Relaxed structures: Cs4AuCuAs2

One point defect at a time was put into Cs4AuCuAs2: Cu vacancy; Au vacancy; Cu-on-Au antisite. The perfect cell has 32 atoms. Its lattice was held, and the atoms relaxed.

A neutral Cu vacancy in Cs4AuCuAs2 (C2/m), 32-atom cell, spin-polarized, relaxed in r2SCAN (VASP):
{"group": "C2/m", "cell": {"a": 13.174, "b": 22.418, "c": 10.131, "beta": 129.73}, "sites": [["As", "4i", 0.0073, 0.5, 0.2366], ["As", "4i", 0.0197, 0, 0.7786], ["As", "8j", 0.2462, 0.2521, 0.7262], ["Au", "4h", 0, 0.253, 0.5], ["Au", "4i", 0.2377, 0.5, 0.0023], ["Cs", "8j", 0.0456, 0.336, 0.8434], ["Cs", "8j", 0.0507, 0.1672, 0.8419], ["Cs", "8j", 0.1988, 0.0849, 0.6449], ["Cs", "8j", 0.2156, 0.4178, 0.6746], ["Cu", "2b", 0, 0.5, 0], ["Cu", "4f", 0.25, 0.25, 0.5]]}

A neutral Cu vacancy in Cs4AuCuAs2 (C2/m), 32-atom cell, spin-polarized, relaxed in PBEsol (VASP) (doubtful):
{"group": "C2/m", "cell": {"a": 12.793, "b": 22.059, "c": 9.962, "beta": 129.11}, "sites": [["As", "4i", 0.0096, 0.5, 0.242], ["As", "4i", 0.018, 0, 0.7676], ["As", "8j", 0.2489, 0.2529, 0.7318], ["Au", "4h", 0, 0.2535, 0.5], ["Au", "4i", 0.2365, 0.5, 0.0065], ["Cs", "8j", 0.0463, 0.3357, 0.8451], ["Cs", "8j", 0.0513, 0.1664, 0.8419], ["Cs", "8j", 0.1992, 0.0858, 0.6423], ["Cs", "8j", 0.2151, 0.4179, 0.6747], ["Cu", "2b", 0, 0.5, 0], ["Cu", "4f", 0.25, 0.25, 0.5]]}

A neutral Au vacancy in Cs4AuCuAs2 (C2/m), 32-atom cell, relaxed in r2SCAN (VASP):
{"group": "C2/m", "cell": {"a": 13.174, "b": 22.418, "c": 10.131, "beta": 129.73}, "sites": [["As", "4i", 0.2442, 0.5, 0.2519], ["As", "4i", 0.2465, 0, 0.1935], ["As", "8j", 0.0042, 0.248, 0.2741], ["Au", "2b", 0, 0.5, 0], ["Au", "4f", 0.25, 0.25, 0.5], ["Cs", "8j", 0.0336, 0.0814, 0.3091], ["Cs", "8j", 0.0621, 0.4152, 0.3663], ["Cs", "8j", 0.2002, 0.3369, 0.1571], ["Cs", "8j", 0.2097, 0.1686, 0.1593], ["Cu", "4h", 0, 0.2469, 0.5], ["Cu", "4i", 0.2187, 0.5, 0.0009]]}

A neutral Au vacancy in Cs4AuCuAs2 (C2/m), 32-atom cell, relaxed in PBEsol (VASP):
{"group": "C2/m", "cell": {"a": 12.793, "b": 22.059, "c": 9.962, "beta": 129.11}, "sites": [["As", "4i", 0.2461, 0.5, 0.1983], ["As", "4i", 0.2467, 0, 0.2553], ["As", "8j", 0.0013, 0.2519, 0.268], ["Au", "2a", 0, 0, 0], ["Au", "4f", 0.25, 0.25, 0.5], ["Cs", "8j", 0.0348, 0.4185, 0.3111], ["Cs", "8j", 0.0611, 0.0851, 0.3656], ["Cs", "8j", 0.2002, 0.1632, 0.1571], ["Cs", "8j", 0.2082, 0.3317, 0.1576], ["Cu", "4h", 0, 0.2525, 0.5], ["Cu", "4i", 0.218, 0, 0.999]]}

A neutral Cu-on-Au antisite in Cs4AuCuAs2 (C2/m), 32-atom cell, relaxed in r2SCAN (VASP):
{"group": "C2/m", "cell": {"a": 13.174, "b": 22.418, "c": 10.131, "beta": 129.73}, "sites": [["As", "4i", 0.2289, 0, 0.221], ["As", "4i", 0.2465, 0.5, 0.2169], ["As", "8j", 0.0039, 0.251, 0.2738], ["Au", "2b", 0, 0.5, 0], ["Au", "4f", 0.25, 0.25, 0.5], ["Cs", "8j", 0.0439, 0.4166, 0.3404], ["Cs", "8j", 0.05, 0.0845, 0.348], ["Cs", "8j", 0.2008, 0.166, 0.1549], ["Cs", "8j", 0.203, 0.3341, 0.1564], ["Cu", "2a", 0, 0, 0], ["Cu", "4h", 0, 0.2511, 0.5], ["Cu", "4i", 0.2369, 0, 0.999]]}

A neutral Cu-on-Au antisite in Cs4AuCuAs2 (C2/m), 32-atom cell, relaxed in PBEsol (VASP):
{"group": "C2/m", "cell": {"a": 12.793, "b": 22.059, "c": 9.962, "beta": 129.11}, "sites": [["As", "4i", 0.2321, 0.5, 0.2261], ["As", "4i", 0.2494, 0, 0.2242], ["As", "8j", 0.0011, 0.2489, 0.2679], ["Au", "2a", 0, 0, 0], ["Au", "4f", 0.25, 0.25, 0.5], ["Cs", "8j", 0.0443, 0.0835, 0.3412], ["Cs", "8j", 0.0502, 0.4153, 0.3484], ["Cs", "8j", 0.2004, 0.3341, 0.154], ["Cs", "8j", 0.2026, 0.1657, 0.1558], ["Cu", "2b", 0, 0.5, 0], ["Cu", "4h", 0, 0.2488, 0.5], ["Cu", "4i", 0.2365, 0.5, 0.9976]]}
